WRuNi2 (I4/mmm)

The starting structure is a calculated one from the Alexandria database (agm003183669).

The geometry is from r2SCAN (500 eV cutoff) under symmetry constraints. Values from PBEsol follow a separate relaxation.

Computing times, on virtual CPUs of a shared AMD EPYC server
Method | k-points | One run
r2SCAN | 14×14×14 | 65 s on 1 CPU
PBEsol | 14×14×14 | 37 s on 1 CPU
r2SCAN+rVV10 | 14×14×14 | 33 s on 1 CPU
HSE06 | 11×11×11 | 39 s on 8 CPUs
PBEsol+DMFT (w2dynamics) | 18×18×18 | not given
One run is the wall time to compute the 4-atom cell from scratch, at fixed geometry with those k-points, plus any analysis of its bands, orbitals and charges, which differs between methods. DMFT's k-points and times are for primitive cells, which can have fewer atoms, and one run covers its bands and all the iterations of its loop.

The properties listed below are for a state with no moment on Ni. The plasma energy is the unscreened one, from the bands' slopes on the Fermi surface, which was sampled on a fine grid of its own, and not on the k-mesh. It is not the plasmon's energy, which is shifted by transitions between bands. Among metals that have been measured, Drude fits to optical data mostly come within 10% of such values for simple and noble metals. They are up to about 40% lower for transition metals and their compounds, and lower still for strongly correlated ones. The mean over directions is a root mean square. Spin-orbit coupling can matter with W: in tests on metals with 5d elements, it lowered the plasma energy by 5% typically and 17% at most. The resistivity is only the part that phonons cause in a perfect, ordered crystal, by the Boltzmann equation with harmonic phonons and no thermal expansion. In tests, half of 74 compounds measured 1.1 to 2 times r2SCAN's value, or 1.2 to 2.1 times PBEsol's, in part from their defects. A quarter measured more, carbides often several times as much, and a few about a third less than was computed. Spin-orbit coupling is left out, and can matter with W: in tests with Ta, W, Re, Ir and Pt, leaving it out put the resistivity 4 to 36% low. The mean over directions is the inverse of the mean conductivity, and is near a polycrystal's value.

The crystal is tetragonal (I4/mmm). Its primitive cell in fractional coordinates:
a, b, c = 4.566, 4.566, 4.566 Å; α, β, γ = 133.04°, 133.04°, 68.6°
Ni 0.75 0.25 0.5
Ni 0.25 0.75 0.5
Ru 0.5 0.5 0
W 0 0 0

Method | Formation energy (eV/atom) | Volume per atom (Å³) | Resistivity from phonons at 300 K (mean over directions), in μΩ cm | Drude plasma energy (mean over directions), in eV
r2SCAN | 0.015 | 12.49 | 38.3 | 4.20
PBEsol | −0.034 | 12.37 | 35.0 | 4.18

It has no band gap in r2SCAN, and the states at the Fermi level are mainly Ni d and Ru d. It has none in HSE06 either. Dynamical mean-field theory (PBEsol+DMFT in w2dynamics; U = 8.5 eV and J = 0.93 eV on Ni d; U = 4.7 eV and J = 0.62 eV on Ru d) describes the paramagnet at 600 K. Such results depend on U and J. The paramagnet is a Fermi liquid. It has a mass enhancement of 1.3 and no large unscreened d moment.

At 0 K, r2SCAN finds no imaginary vibration in a supercell of 500 atoms.